Relaxed structures: Cs2ScAlTe4

In Cs2ScAlTe4, every Al atom was replaced by Ga or In. Each began in the structure of Cs2ScAlTe4, and the atoms and the lattice relaxed within its symmetry.

Cs2ScAlTe4 (C2), relaxed in r2SCAN+D3(BJ)-ATM (our DFT code):
{"group": "C2", "cell": {"a": 8.325, "b": 13.446, "c": 6.598, "beta": 113.54}, "sites": [["Al", "2b", 0, 0.4966, 0.5], ["Cs", "2a", 0, 0.14, 0], ["Cs", "2b", 0, 0.861, 0.5], ["Sc", "2a", 0, 0.5036, 0], ["Te", "4c", 0.1988, 0.388, 0.8403], ["Te", "4c", 0.1991, 0.6114, 0.3722]]}

Cs2ScAlTe4 (C2), relaxed in mBEEF (VASP):
{"group": "C2", "cell": {"a": 8.728, "b": 13.781, "c": 6.675, "beta": 113.12}, "sites": [["Al", "2a", 0, 0.4959, 0], ["Cs", "2a", 0, 0.8601, 0], ["Cs", "2b", 0, 0.141, 0.5], ["Sc", "2b", 0, 0.5048, 0.5], ["Te", "4c", 0.1897, 0.3923, 0.3366], ["Te", "4c", 0.1911, 0.6068, 0.874]]}

Cs2ScGaTe4 (C2), relaxed in PBEsol (our DFT code):
{"group": "C2", "cell": {"a": 8.262, "b": 13.192, "c": 6.467, "beta": 112.94}, "sites": [["Cs", "2a", 0, 0.1364, 0], ["Cs", "2b", 0, 0.8651, 0.5], ["Ga", "2b", 0, 0.4962, 0.5], ["Sc", "2a", 0, 0.5025, 0], ["Te", "4c", 0.199, 0.6155, 0.369], ["Te", "4c", 0.2024, 0.3844, 0.8416]]}

Cs2ScInTe4 (C2), relaxed in PBEsol (our DFT code):
{"group": "C2", "cell": {"a": 8.351, "b": 13.19, "c": 6.645, "beta": 113.53}, "sites": [["Cs", "2a", 0, 0.1356, 0], ["Cs", "2b", 0, 0.8645, 0.5], ["In", "2b", 0, 0.4941, 0.5], ["Sc", "2a", 0, 0.5036, 0], ["Te", "4c", 0.2053, 0.6188, 0.358], ["Te", "4c", 0.2114, 0.3823, 0.8667]]}

Cs2ScInTe4 (C2), relaxed in LDA (VASP):
{"group": "C2", "cell": {"a": 8.133, "b": 12.952, "c": 6.55, "beta": 113.81}, "sites": [["Cs", "2a", 0, 0.1357, 0], ["Cs", "2b", 0, 0.8648, 0.5], ["In", "2b", 0, 0.4935, 0.5], ["Sc", "2a", 0, 0.5035, 0], ["Te", "4c", 0.2087, 0.6214, 0.3594], ["Te", "4c", 0.2165, 0.3799, 0.8698]]}

Cs2ScInTe4 (C2), relaxed in r2SCAN+D3(BJ)-ATM (our DFT code):
{"group": "C2", "cell": {"a": 8.466, "b": 13.403, "c": 6.729, "beta": 113.97}, "sites": [["Cs", "2a", 0, 0.1371, 0], ["Cs", "2b", 0, 0.8624, 0.5], ["In", "2b", 0, 0.4943, 0.5], ["Sc", "2a", 0, 0.5044, 0], ["Te", "4c", 0.2044, 0.6164, 0.3612], ["Te", "4c", 0.2079, 0.3845, 0.8665]]}

Cs2ScInTe4 (C2), relaxed in mBEEF (VASP):
{"group": "C2", "cell": {"a": 8.908, "b": 13.72, "c": 6.802, "beta": 113.48}, "sites": [["Cs", "2a", 0, 0.8615, 0], ["Cs", "2b", 0, 0.138, 0.5], ["In", "2a", 0, 0.494, 0], ["Sc", "2b", 0, 0.5053, 0.5], ["Te", "4c", 0.1961, 0.6118, 0.8623], ["Te", "4c", 0.1981, 0.3888, 0.3628]]}
